Relaxed structures: MgHg2S3

In MgHg2S3, a fraction x of the S atoms was replaced by Se. Every composition used one cell of 12 atoms with 6 of these sites, and the atoms and the lattice relaxed.

MgHg2S3 (Cm), relaxed in SOGGA (VASP):
{"group": "Cm", "cell": {"a": 7.067, "b": 12.257, "c": 4.117, "beta": 125.63}, "sites": [["Hg", "4b", 0.0041, 0.3351, 0.0041], ["Mg", "2a", 0.0004, 0, 0.0003], ["S", "2a", 0.2713, 0.5, 0.2712], ["S", "4b", 0.2471, 0.1624, 0.2471]]}

MgHg2S3 (started in Cm), relaxed in WC (SIESTA):
{"group": "Imm2", "cell": {"a": 4.176, "b": 12.335, "c": 5.752}, "sites": [["Hg", "4d", 0, 0.1627, 0.0008], ["Mg", "2b", 0, 0.5, 0.0025], ["S", "2a", 0, 0, 0.275], ["S", "4d", 0, 0.3364, 0.2474]]}

Mg2Hg4SeS5 (Cm), relaxed in PBEsol (our DFT code) (doubtful: it relaxed to a cell whose proportions differ from the given one's by over 8%):
{"group": "Cm", "cell": {"a": 7.143, "b": 12.372, "c": 7.143, "beta": 108.76}, "sites": [["Hg", "4b", 0.0004, 0.1647, 0.4995], ["Hg", "4b", 0.4993, 0.17, 0.0007], ["Mg", "2a", 0.0134, 0, 0.0053], ["Mg", "2a", 0.496, 0, 0.4853], ["S", "2a", 0.134, 0, 0.3667], ["S", "4b", 0.1236, 0.3355, 0.3767], ["S", "4b", 0.1241, 0.1619, 0.8757], ["Se", "2a", 0.1359, 0.5, 0.8635]]}

Mg2Hg4SeS5 (Cm), relaxed in r2SCAN (our DFT code):
{"group": "Cm", "cell": {"a": 7.195, "b": 12.444, "c": 7.195, "beta": 108.94}, "sites": [["Hg", "4b", 0.4996, 0.3353, 0.5008], ["Hg", "4b", 0.4998, 0.1701, 0.9999], ["Mg", "2a", 0.0042, 0.5, 0.5137], ["Mg", "2a", 0.4873, 0.5, 0.9946], ["S", "2a", 0.3645, 0.5, 0.635], ["S", "4b", 0.3764, 0.3395, 0.1234], ["S", "4b", 0.3776, 0.1632, 0.6226], ["Se", "2a", 0.363, 0, 0.1373]]}

Mg2Hg4SeS5 (Cm), relaxed in SOGGA (VASP):
{"group": "Cm", "cell": {"a": 7.125, "b": 12.343, "c": 7.124, "beta": 108.72}, "sites": [["Hg", "4b", 0.0001, 0.1646, 0.4996], ["Hg", "4b", 0.4994, 0.17, 0.0008], ["Mg", "2a", 0.0136, 0, 0.0055], ["Mg", "2a", 0.4959, 0, 0.485], ["S", "2a", 0.1338, 0, 0.3669], ["S", "4b", 0.1235, 0.3354, 0.3766], ["S", "4b", 0.1243, 0.1619, 0.8756], ["Se", "2a", 0.1361, 0.5, 0.8633]]}

Mg2Hg4Se3S3 (P1), relaxed in PBEsol (our DFT code) (doubtful: it relaxed to a cell whose proportions differ from the given one's by over 8%):
12
Lattice="4.2148 -0.0058 -5.8875 4.2146 0.0054 5.8873 -2.107 -6.2938 -2.9496" pbc="T T T"
Hg 4.161 -4.275 -5.915
Mg 4.216 -0.01 -5.779
S 2.103 -4.268 -4.415
Hg 2.109 -2.111 -3.06
Mg 2.11 -6.209 -2.903
S 0.011 -6.263 -1.609
Se 0.01 -2.045 -1.455
Se 4.207 -2.031 -1.448
Hg 4.263 -4.286 -0.044
S 6.314 -0.014 1.35
Se 2.109 -4.256 1.487
Hg 2.107 -2.001 2.866

Mg2Hg4Se3S3 (P1), relaxed in r2SCAN (our DFT code):
12
Lattice="4.2305 -0.0074 -5.9356 4.2298 0.007 5.9351 -2.1146 -6.3389 -2.9752" pbc="T T T"
Hg 4.178 -4.305 -5.966
Mg 4.232 -0.01 -5.832
S 2.111 -4.316 -4.437
Hg 2.116 -2.128 -3.086
Mg 2.117 -6.259 -2.927
S 0.009 -6.305 -1.639
Se 0.009 -2.048 -1.456
Se 4.224 -2.034 -1.451
Hg 4.277 -4.314 -0.051
S 6.339 -0.013 1.346
Se 2.117 -4.294 1.508
Hg 2.116 -2.013 2.885

Mg2Hg4Se3S3 (P1), relaxed in SOGGA (VASP):
12
Lattice="4.2079 -0.0058 -5.8683 4.2077 0.0052 5.8681 -2.1034 -6.2787 -2.9399" pbc="T T T"
Hg 4.154 -4.266 -5.894
Mg 4.209 -0.01 -5.758
S 2.099 -4.257 -4.402
Hg 2.106 -2.105 -3.05
Mg 2.106 -6.193 -2.893
S 0.012 -6.247 -1.606
Se 0.01 -2.041 -1.45
Se 4.2 -2.027 -1.443
Hg 4.256 -4.278 -0.045
S 6.303 -0.015 1.344
Se 2.106 -4.246 1.482
Hg 2.104 -1.994 2.856

Mg2Hg4Se3S3 (P1), relaxed in WC (SIESTA):
12
Lattice="4.2667 -0.0015 -5.8602 4.2675 0.002 5.8608 -2.1341 -6.3316 -2.9322" pbc="T T T"
Mg 2.136 -6.323 -8.732
Hg 4.214 -4.356 -5.848
S 2.128 -4.281 -4.392
Hg 2.137 -2.083 -3.038
Mg 2.139 -6.258 -2.916
S 0.009 -6.288 -1.644
Se 0.015 -2.09 -1.441
Se 4.249 -2.091 -1.424
Hg 4.312 -4.395 -0.002
S 6.398 -0.024 1.302
Se 2.134 -4.219 1.497
Hg 2.128 -1.912 2.905

Mg2Hg4Se5S (Cm), relaxed in PBEsol (our DFT code) (doubtful: it relaxed to a cell whose proportions differ from the given one's by over 8%):
{"group": "Cm", "cell": {"a": 7.355, "b": 12.766, "c": 7.354, "beta": 108.77}, "sites": [["Hg", "4b", 0.0041, 0.1653, 0.4961], ["Hg", "4b", 0.0042, 0.3394, 0.9956], ["Mg", "2a", 0.0049, 0.5, 0.5149], ["Mg", "2a", 0.4863, 0.5, 0.9938], ["S", "2a", 0.1336, 0.5, 0.8669], ["Se", "2a", 0.1369, 0, 0.3626], ["Se", "4b", 0.1234, 0.1636, 0.8763], ["Se", "4b", 0.1245, 0.3391, 0.3758]]}

Mg2Hg4Se5S (Cm), relaxed in r2SCAN (our DFT code):
{"group": "Cm", "cell": {"a": 7.402, "b": 12.847, "c": 7.402, "beta": 108.96}, "sites": [["Hg", "4b", 0.0039, 0.3394, 0.9955], ["Hg", "4b", 0.0049, 0.1655, 0.4958], ["Mg", "2a", 0.0047, 0.5, 0.5144], ["Mg", "2a", 0.4866, 0.5, 0.9942], ["S", "2a", 0.1351, 0.5, 0.8652], ["Se", "2a", 0.1379, 0, 0.3618], ["Se", "4b", 0.1221, 0.1626, 0.8771], ["Se", "4b", 0.124, 0.3401, 0.3768]]}

Mg2Hg4Se5S (Cm), relaxed in SOGGA (VASP):
{"group": "Cm", "cell": {"a": 7.335, "b": 12.735, "c": 7.335, "beta": 108.69}, "sites": [["Hg", "4b", 0.4958, 0.3348, 0.5039], ["Hg", "4b", 0.496, 0.1605, 0.0043], ["Mg", "2a", 0.0139, 0, 0.0065], ["Mg", "2a", 0.495, 0, 0.4848], ["S", "2a", 0.3666, 0, 0.1329], ["Se", "2a", 0.3629, 0.5, 0.6377], ["Se", "4b", 0.3754, 0.1609, 0.6242], ["Se", "4b", 0.3766, 0.3363, 0.1237]]}

MgHg2Se3 (Cm), relaxed in HSE06 (our DFT code):
{"group": "Cm", "cell": {"a": 7.465, "b": 12.929, "c": 4.333, "beta": 125.48}, "sites": [["Hg", "4b", 0.4953, 0.1655, 0.9956], ["Mg", "2a", 0.4995, 0.5, 0.9992], ["Se", "2a", 0.2311, 0, 0.7307], ["Se", "4b", 0.2524, 0.3375, 0.7525]]}

MgHg2Se3 (Cm), relaxed in SOGGA (VASP):
{"group": "Cm", "cell": {"a": 7.398, "b": 12.827, "c": 4.305, "beta": 125.58}, "sites": [["Hg", "4b", 0.0039, 0.3347, 0.004], ["Mg", "2a", 0.0006, 0, 0.0005], ["Se", "2a", 0.2682, 0.5, 0.2681], ["Se", "4b", 0.2487, 0.1633, 0.2487]]}

MgHg2Se3 (Cm), relaxed in WC (SIESTA):
{"group": "Cm", "cell": {"a": 7.43, "b": 12.934, "c": 4.37, "beta": 126.01}, "sites": [["Hg", "4b", 0.4986, 0.1606, 0.999], ["Mg", "2a", 0.0072, 0, 0.0061], ["Se", "2a", 0.2749, 0.5, 0.2742], ["Se", "4b", 0.2474, 0.166, 0.2479]]}
